Relaxed structures: Nb3MoRu2

In Nb3MoRu2, every Nb atom was replaced by Ti or W. Each began in the structure of Nb3MoRu2, and the atoms and the lattice relaxed within its symmetry.

Nb3MoRu2 (Cmmm), relaxed in BEEF-vdW (VASP):
{"group": "Cmmm", "cell": {"a": 4.506, "b": 13.546, "c": 3.204}, "sites": [["Mo", "2c", 0, 0.5, 0.5], ["Nb", "2a", 0, 0, 0], ["Nb", "4i", 0, 0.3362, 0], ["Ru", "4j", 0, 0.1695, 0.5]]}

Nb3MoRu2 (Cmmm), relaxed in r2SCAN+SOC (our DFT code):
{"group": "Cmmm", "cell": {"a": 4.484, "b": 13.483, "c": 3.183}, "sites": [["Mo", "2c", 0, 0.5, 0.5], ["Nb", "2a", 0, 0, 0], ["Nb", "4i", 0, 0.3361, 0], ["Ru", "4j", 0, 0.1695, 0.5]]}

Nb3MoRu2 (Cmmm), relaxed in HISS (our DFT code):
{"group": "Cmmm", "cell": {"a": 4.456, "b": 13.403, "c": 3.164}, "sites": [["Mo", "2c", 0, 0.5, 0.5], ["Nb", "2a", 0, 0, 0], ["Nb", "4i", 0, 0.3365, 0], ["Ru", "4j", 0, 0.1694, 0.5]]}

Nb3MoRu2 (Cmmm), relaxed in LDA (SIESTA):
{"group": "Cmmm", "cell": {"a": 4.43, "b": 13.324, "c": 3.152}, "sites": [["Mo", "2c", 0, 0.5, 0.5], ["Nb", "2a", 0, 0, 0], ["Nb", "4i", 0, 0.3361, 0], ["Ru", "4j", 0, 0.1697, 0.5]]}

Ti3MoRu2 (Cmmm), relaxed in BEEF-vdW (VASP):
{"group": "Cmmm", "cell": {"a": 4.405, "b": 13.283, "c": 3.086}, "sites": [["Mo", "2c", 0, 0.5, 0.5], ["Ru", "4j", 0, 0.1679, 0.5], ["Ti", "2a", 0, 0, 0], ["Ti", "4i", 0, 0.3314, 0]]}

Ti3MoRu2 (Cmmm), relaxed in r2SCAN+SOC (our DFT code):
{"group": "Cmmm", "cell": {"a": 4.38, "b": 13.226, "c": 3.065}, "sites": [["Mo", "2c", 0, 0.5, 0.5], ["Ru", "4j", 0, 0.168, 0.5], ["Ti", "2a", 0, 0, 0], ["Ti", "4i", 0, 0.331, 0]]}

Ti3MoRu2 (Cmmm), relaxed in HSE06 (our DFT code):
{"group": "Cmmm", "cell": {"a": 4.369, "b": 13.247, "c": 3.037}, "sites": [["Mo", "2c", 0, 0.5, 0.5], ["Ru", "4j", 0, 0.1683, 0.5], ["Ti", "2a", 0, 0, 0], ["Ti", "4i", 0, 0.3304, 0]]}

W3MoRu2 (Cmmm), unstable to distortion according to a learned potential, relaxed in BEEF-vdW (VASP):
{"group": "Cmmm", "cell": {"a": 4.446, "b": 13.578, "c": 3.084}, "sites": [["Mo", "2c", 0, 0.5, 0.5], ["Ru", "4j", 0, 0.1793, 0.5], ["W", "2a", 0, 0, 0], ["W", "4i", 0, 0.3437, 0]]}

W3MoRu2 (Cmmm), unstable to distortion according to a learned potential, relaxed in r2SCAN+SOC (our DFT code):
{"group": "Cmmm", "cell": {"a": 4.406, "b": 13.472, "c": 3.068}, "sites": [["Mo", "2c", 0, 0.5, 0.5], ["Ru", "4j", 0, 0.1793, 0.5], ["W", "2a", 0, 0, 0], ["W", "4i", 0, 0.3433, 0]]}

W3MoRu2 (Cmmm), unstable to distortion according to a learned potential, relaxed in HISS (our DFT code):
{"group": "Cmmm", "cell": {"a": 4.367, "b": 13.378, "c": 3.057}, "sites": [["Mo", "2c", 0, 0.5, 0.5], ["Ru", "4j", 0, 0.1797, 0.5], ["W", "2a", 0, 0, 0], ["W", "4i", 0, 0.3439, 0]]}

W3MoRu2 (Cmmm), unstable to distortion according to a learned potential, relaxed in HSE06 (our DFT code):
{"group": "Cmmm", "cell": {"a": 4.387, "b": 13.433, "c": 3.055}, "sites": [["Mo", "2c", 0, 0.5, 0.5], ["Ru", "4j", 0, 0.1799, 0.5], ["W", "2a", 0, 0, 0], ["W", "4i", 0, 0.3442, 0]]}

W3MoRu2 (Cmmm), unstable to distortion according to a learned potential, relaxed in LDA (SIESTA):
{"group": "Cmmm", "cell": {"a": 4.378, "b": 13.362, "c": 3.031}, "sites": [["Mo", "2c", 0, 0.5, 0.5], ["Ru", "4j", 0, 0.1797, 0.5], ["W", "2a", 0, 0, 0], ["W", "4i", 0, 0.3439, 0]]}

W3MoRu2 (Cmmm), held on the lattice of Nb3MoRu2, relaxed in BEEF-vdW (VASP):
{"group": "Cmmm", "cell": {"a": 4.506, "b": 13.546, "c": 3.204}, "sites": [["Mo", "2c", 0, 0.5, 0.5], ["Ru", "4j", 0, 0.1789, 0.5], ["W", "2a", 0, 0, 0], ["W", "4i", 0, 0.343, 0]]}

W3MoRu2 (Cmmm), held on the lattice of Nb3MoRu2, relaxed in r2SCAN+SOC (our DFT code):
{"group": "Cmmm", "cell": {"a": 4.484, "b": 13.483, "c": 3.183}, "sites": [["Mo", "2c", 0, 0.5, 0.5], ["Ru", "4j", 0, 0.1793, 0.5], ["W", "2a", 0, 0, 0], ["W", "4i", 0, 0.3425, 0]]}

W3MoRu2 (Cmmm), held on the lattice of Nb3MoRu2, relaxed in HSE06 (our DFT code):
{"group": "Cmmm", "cell": {"a": 4.461, "b": 13.426, "c": 3.167}, "sites": [["Mo", "2c", 0, 0.5, 0.5], ["Ru", "4j", 0, 0.1798, 0.5], ["W", "2a", 0, 0, 0], ["W", "4i", 0, 0.3438, 0]]}
